Relaxed structures: Zr5Al3

In Zr5Al3, every Zr atom was replaced by Sc, Ti or Hf. Each began in the structure of Zr5Al3, and the atoms and the lattice relaxed within its symmetry.

Zr5Al3 (I4/mcm), relaxed in GAM (VASP):
{"group": "I4/mcm", "cell": {"a": 11.005, "c": 5.372}, "sites": [["Al", "4a", 0, 0, 0.25], ["Al", "8h", 0.1632, 0.3368, 0.5], ["Zr", "4b", 0, 0.5, 0.25], ["Zr", "16k", 0.0793, 0.219, 0]]}

Sc5Al3 (I4/mcm), relaxed in PBEsol (VASP):
{"group": "I4/mcm", "cell": {"a": 11.161, "c": 5.311}, "sites": [["Al", "4a", 0, 0, 0.25], ["Al", "8h", 0.1631, 0.3369, 0.5], ["Sc", "4b", 0, 0.5, 0.25], ["Sc", "16k", 0.0813, 0.22, 0]]}

Sc5Al3 (I4/mcm), relaxed in GAM (VASP):
{"group": "I4/mcm", "cell": {"a": 11.141, "c": 5.273}, "sites": [["Al", "4a", 0, 0, 0.25], ["Al", "8h", 0.1654, 0.3346, 0.5], ["Sc", "4b", 0, 0.5, 0.25], ["Sc", "16k", 0.08, 0.2208, 0]]}

Ti5Al3 (I4/mcm), spin-polarized, relaxed in PBEsol (VASP):
{"group": "I4/mcm", "cell": {"a": 10.29, "c": 4.949}, "sites": [["Al", "4a", 0, 0, 0.25], ["Al", "8h", 0.1664, 0.3336, 0.5], ["Ti", "4b", 0, 0.5, 0.25], ["Ti", "16k", 0.0761, 0.2244, 0]]}

Ti5Al3 (I4/mcm), spin-polarized, relaxed in GAM (VASP):
{"group": "I4/mcm", "cell": {"a": 10.301, "c": 4.976}, "sites": [["Al", "4a", 0, 0, 0.25], ["Al", "8h", 0.1662, 0.3338, 0.5], ["Ti", "4b", 0, 0.5, 0.25], ["Ti", "16k", 0.0768, 0.2232, 0]]}

Hf5Al3 (I4/mcm), relaxed in PBEsol (VASP):
{"group": "I4/mcm", "cell": {"a": 10.783, "c": 5.322}, "sites": [["Al", "4a", 0, 0, 0.25], ["Al", "8h", 0.1646, 0.3354, 0.5], ["Hf", "4b", 0, 0.5, 0.25], ["Hf", "16k", 0.0773, 0.2207, 0]]}

Hf5Al3 (I4/mcm), relaxed in GAM (VASP):
{"group": "I4/mcm", "cell": {"a": 10.825, "c": 5.376}, "sites": [["Al", "4a", 0, 0, 0.25], ["Al", "8h", 0.1637, 0.3363, 0.5], ["Hf", "4b", 0, 0.5, 0.25], ["Hf", "16k", 0.0782, 0.2198, 0]]}

Ti5Al3 (I4/mcm), held on the lattice of Zr5Al3, spin-polarized, relaxed in r2SCAN (VASP):
{"group": "I4/mcm", "cell": {"a": 11.061, "c": 5.389}, "sites": [["Al", "4a", 0, 0, 0.25], ["Al", "8h", 0.163, 0.337, 0.5], ["Ti", "4b", 0, 0.5, 0.25], ["Ti", "16k", 0.0758, 0.2229, 0]]}

Ti5Al3 (I4/mcm), held on the lattice of Zr5Al3, spin-polarized, relaxed in PBEsol (VASP):
{"group": "I4/mcm", "cell": {"a": 10.972, "c": 5.33}, "sites": [["Al", "4a", 0, 0, 0.25], ["Al", "8h", 0.1645, 0.3355, 0.5], ["Ti", "4b", 0, 0.5, 0.25], ["Ti", "16k", 0.0755, 0.224, 0]]}

Ti5Al3 (I4/mcm), held on the lattice of Zr5Al3, spin-polarized, relaxed in GAM (VASP):
{"group": "I4/mcm", "cell": {"a": 11.005, "c": 5.371}, "sites": [["Al", "4a", 0, 0, 0.25], ["Al", "8h", 0.1649, 0.3351, 0.5], ["Ti", "4b", 0, 0.5, 0.25], ["Ti", "16k", 0.0766, 0.222, 0]]}
